Computed properties of RbB2NbO6 (R-3)

RbB2NbO6 was derived from KB2SbO6 (R-3) by replacing Sb by Nb, then replacing K by Rb.

How was it computed?
r2SCAN: meta-GGA DFT (our DFT code), gave the structure
G0W0@HSE06: many-body GW (VASP), at the r2SCAN geometry
PBEsol: plane-wave DFT (our DFT code), relaxed for itself

Computing times, on virtual CPUs of a shared AMD EPYC server
Method | k-points | One run
r2SCAN (our DFT code) | 6×6×6 | 38 s on 1 CPU
PBEsol (our DFT code) | 6×6×6 | 28 s on 1 CPU
r2SCAN+D3(BJ)-ATM (our DFT code) | 6×6×6 | 15 s on 1 CPU
HSE06 (our DFT code) | 3×3×3 | 44 s on 1 CPU
DD-r2SCANH (VASP) | 3×3×3 | not given
G0W0@HSE06 (VASP) | 4×4×4 | not given
evGW0@r2SCAN (VASP) | 4×4×4 | not given
G0W0+BSE (VASP) | 6×6×6 | not given
One run is the wall time to compute the 10-atom cell from scratch, at fixed geometry with those k-points, plus any analysis of its bands, orbitals and charges, which differs between methods. One run of DD-r2SCANH (VASP) leaves out the run for its permittivity. The time of a method with +BSE in its name includes its semilocal bands and screening, but not the run whose gap it borrows.

The G0W0@HSE06 gap is rough, as its basis and k-mesh aren't fully converged.

What does the calculation predict?
Property | r2SCAN | G0W0@HSE06 | PBEsol
Band gap (eV) | 2.71 | 4.74 | 2.36
Formation energy (eV/atom) | −2.686 | n/a | −2.536
Volume per atom (Å³) | 13.18 | n/a | 13.19
Mean static permittivity | 11.4 | n/a | 12.1
Bulk modulus (GPa) | n/a | n/a | 50
Mean electronic permittivity | 3.43 | n/a | 3.69

In r2SCAN the gap is nearly direct; the valence edge is mainly O p; the conduction edge is mainly Nb d. The self-consistent evGW0@r2SCAN in the program VASP gives a band gap of 4.64 eV. Excitons were added by the Bethe-Salpeter equation (G0W0+BSE, in VASP), on r2SCAN bands moved rigidly to the gap of G0W0@HSE06. In tests, such excitons' binding energies lay 10 to 90% above those of published calculations. The ions are held still. In a polar crystal their screening weakens the real binding, at times severalfold if it is well under 1 eV. The equation's k-mesh and limited bands can put its refractive index 5% off, or 10% near the absorption edge. Too narrow a borrowed gap puts the excitons too low by as much, and an index too high. In G0W0+BSE, the lowest direct exciton's binding energy is 1.21 eV and the mean refractive index at 589 nm is 1.87. The binding energy counts from the smallest direct gap, and that exciton is dark or weak.

What is known of its stability?
At 0 K, r2SCAN finds no imaginary vibration at the zone centre. The machine-learned potential MACE-MPA-0 relaxes the crystal into a higher symmetry, or very nearly so.

Where are the atoms?
The crystal is trigonal (R-3). Its primitive cell in extended XYZ format, in Å:
10
Lattice="-2.5724 4.4556 0 2.5724 4.4556 0 -2.5724 -1.4852 -5.7478" pbc="T T T"
B -2.572 4.456 -4.003
B 0 2.97 -1.745
O -2.64 3.089 -4.022
O 0.067 4.337 -1.726
O -1.15 0.742 -4.022
O -1.422 6.684 -1.726
O -1.355 5.081 -4.022
O -1.217 2.345 -1.726
Rb 0 0 0
Nb -2.572 1.485 -2.874

Nb has 6 O at 1.97 Å.